Computed properties of In2Ga2Te3S (Cmmm)

In2Ga2Te3S was modelled from InGaTe2 (I4/mcm) by replacing 25% of the Te by S in an ordered pattern, then rearranging the S and Te atoms into a pattern of space group Cmm2.

r2SCAN: meta-GGA DFT (VASP), gave the structure
HSE06: hybrid DFT (VASP), at the r2SCAN geometry
PBEsol: plane-wave DFT (GPAW), relaxed for itself
PET-OMAD-S: machine-learned potential, relaxed for itself

Computing times, on virtual CPUs of a shared AMD EPYC server
Method | k-points | One run
r2SCAN (VASP) | 5×5×2 | not given
r2SCAN (GPAW) | 5×5×2 | 28 min on 8 CPUs
PBEsol (GPAW) | 5×5×2 | 3.6 min on 6 CPUs
HSE06 (VASP) | 3×3×1 | not given
HSE12s (VASP) | 3×3×1 | not given
PET-OMAD-S | n/a | under 1 s on 1 CPU
One run is the wall time to compute the 16-atom cell from scratch, at fixed geometry with those k-points, plus any analysis of its bands, orbitals and charges, which differs between methods.

A machine-learned potential finds that this structure, once disturbed, distorts and gains at least 9 meV per atom. Spin-orbit coupling is left out of the properties listed below, though the crystal holds Te. The formation energy's elemental references include the S8 molecule.

data_In2Ga2Te3S
_symmetry_space_group_name_H-M 'Cmmm'
_symmetry_Int_Tables_number 65
_cell_length_a 6.627
_cell_length_b 12.001
_cell_length_c 11.801
_cell_angle_alpha 90
_cell_angle_beta 90
_cell_angle_gamma 90
loop_
_atom_site_label
_atom_site_fract_x
_atom_site_fract_y
_atom_site_fract_z
Ga1 0.2295 0 0.5
Ga2 0.2509 0 0
In1 0.25 0.25 0.2614
Te1 0 0.5 0.3334
Te2 0 0 0.1738
S1 0 0.145 0.5
Te3 0 0.328 0

Property | r2SCAN | HSE06 | PBEsol | PET-OMAD-S
Band gap (eV) | 0.11 | 0.29 | 0.00 | n/a
Formation energy (eV/atom) | −0.414 | n/a | −0.319 | −0.325
Volume per atom (Å³) | 29.33 | n/a | 27.07 | 27.19

The r2SCAN gap is so narrow that the bands may be crossed or inverted.

At 0 K, PET-OMAD-S finds it unstable, with imaginary vibration at the zone centre (down to 34i cm⁻¹).